Relaxed structures: MgZn3SeTe3

One point defect at a time was put into MgZn3SeTe3: Te-on-Se antisite; Te vacancy (next to 4 Zn); Se-on-Te antisite (next to 2 Mg and 2 Zn). The perfect cell has 32 atoms. Its lattice was held, and the atoms relaxed.

MgZn3SeTe3 (Cm), relaxed in PBEsol:
{"group": "Cm", "cell": {"a": 15.809, "b": 4.261, "c": 7.402, "beta": 117.43}, "sites": [["Mg", "2a", 0.4982, 0.5, 0.6446], ["Se", "2a", 0.4376, 0.5, 0.2574], ["Te", "2a", 0.1841, 0.5, 0.3524], ["Te", "2a", 0.1951, 0, 0.8711], ["Te", "2a", 0.4321, 0, 0.7733], ["Zn", "2a", 0.2468, 0, 0.584], ["Zn", "2a", 0.2613, 0.5, 0.0994], ["Zn", "2a", 0.4949, 0, 0.1678]]}

A neutral Te-on-Se antisite in MgZn3SeTe3 (Cm), 32-atom cell, relaxed in PBEsol:
32
Lattice="0 -8.5224 0 3.4118 -4.2612 -6.5689 12.397 4.2612 6.5743" pbc="T T T"
Te 3.726 -10.619 -5.077
Te 3.726 -6.426 -5.077
Mg 2.196 -8.522 -4.228
Zn 6.006 -10.648 -3.83
Zn 6.006 -6.397 -3.83
Te 6.189 -8.522 -2.302
Te 6.234 -4.261 -2.325
Se 1.863 -8.522 -1.682
Se 9.756 -6.395 -1.682
Te 1.895 -4.261 -1.734
Se 9.756 -2.128 -1.682
Zn 8.547 -8.522 -1.089
Zn 0.604 -6.464 -1.09
Zn 8.568 -4.261 -1.108
Zn 0.604 -2.058 -1.09
Zn 11.992 -6.387 -0.652
Zn 11.992 -2.135 -0.652
Zn 4.109 -8.522 -0.638
Zn 4.25 -4.261 -0.59
Te 12.241 0 0.83
Te 4.411 -6.411 0.879
Te 12.265 -4.261 0.853
Te 4.411 -2.112 0.879
Te 8.178 -4.261 1.476
Te 8.23 0 1.504
Mg 14.646 0 2.139
Mg 6.741 -6.407 2.357
Mg 6.741 -2.116 2.357
Zn 10.451 -4.261 2.723
Zn 10.504 0 2.77
Te 10.655 -2.149 4.264
Te 10.655 2.149 4.264

A neutral Te vacancy (next to 4 Zn) in MgZn3SeTe3 (Cm), 32-atom cell, relaxed in PBEsol:
31
Lattice="0 -8.5224 0 3.4118 -4.2612 -6.5689 12.397 4.2612 6.5743" pbc="T T T"
Te 3.908 -10.77 -4.847
Te 3.908 -6.275 -4.847
Mg 2.406 -8.522 -4.205
Mg 2.164 -4.261 -4.146
Zn 6.341 -5.784 -3.574
Zn 6.341 -2.739 -3.574
Te 6.251 -8.522 -2.474
Se 9.723 -6.393 -1.814
Zn 8.192 -4.261 -1.754
Se 9.723 -2.129 -1.814
Se 1.857 -8.522 -1.676
Se 1.615 -4.261 -1.565
Zn 8.522 -8.522 -1.154
Zn 0.546 -6.502 -0.943
Zn 0.546 -2.021 -0.943
Zn 4.194 -8.522 -0.813
Zn 11.946 -6.367 -0.682
Zn 11.946 -2.156 -0.682
Zn 3.446 -4.261 -0.024
Te 12.407 -4.261 0.835
Te 12.263 0 0.829
Te 4.439 -6.469 0.851
Te 4.439 -2.053 0.851
Te 8.255 -4.261 1.062
Te 8.224 0 1.46
Mg 6.863 -6.278 2.252
Mg 6.863 -2.244 2.252
Zn 10.451 -4.261 2.574
Zn 10.496 0 2.761
Te 10.64 -2.185 4.239
Te 10.64 2.185 4.239

A neutral Se-on-Te antisite (next to 2 Mg and 2 Zn) in MgZn3SeTe3 (Cm), 32-atom cell, relaxed in PBEsol:
32
Lattice="0 -8.5224 0 3.4118 -4.2612 -6.5689 12.397 4.2612 6.5743" pbc="T T T"
Se 3.716 -10.653 -5.114
Te 3.699 -6.392 -5.079
Mg 2.334 -8.638 -4.277
Mg 2.334 -4.146 -4.277
Zn 5.862 -10.653 -3.906
Zn 5.987 -6.392 -3.836
Te 6.163 -8.544 -2.337
Te 6.163 -4.24 -2.337
Se 1.865 -8.521 -1.713
Se 9.742 -6.392 -1.689
Se 1.865 -4.262 -1.713
Se 9.79 -2.131 -1.678
Zn 8.539 -8.542 -1.111
Zn 8.539 -4.242 -1.111
Zn 0.671 -2.131 -1.099
Zn 0.644 -6.392 -1.026
Zn 4.1 -8.525 -0.649
Zn 11.983 -6.392 -0.632
Zn 4.1 -4.258 -0.649
Zn 12.043 -2.131 -0.613
Te 4.335 -6.392 0.857
Te 12.32 -4.275 0.881
Te 4.385 -2.131 0.857
Te 12.32 0.014 0.881
Te 8.214 -4.266 1.491
Te 8.214 0.005 1.491
Mg 6.703 -6.392 2.335
Mg 6.732 -2.131 2.339
Zn 10.504 -4.257 2.753
Zn 10.504 -0.004 2.753
Te 10.685 -2.131 4.298
Te 10.694 2.131 4.272
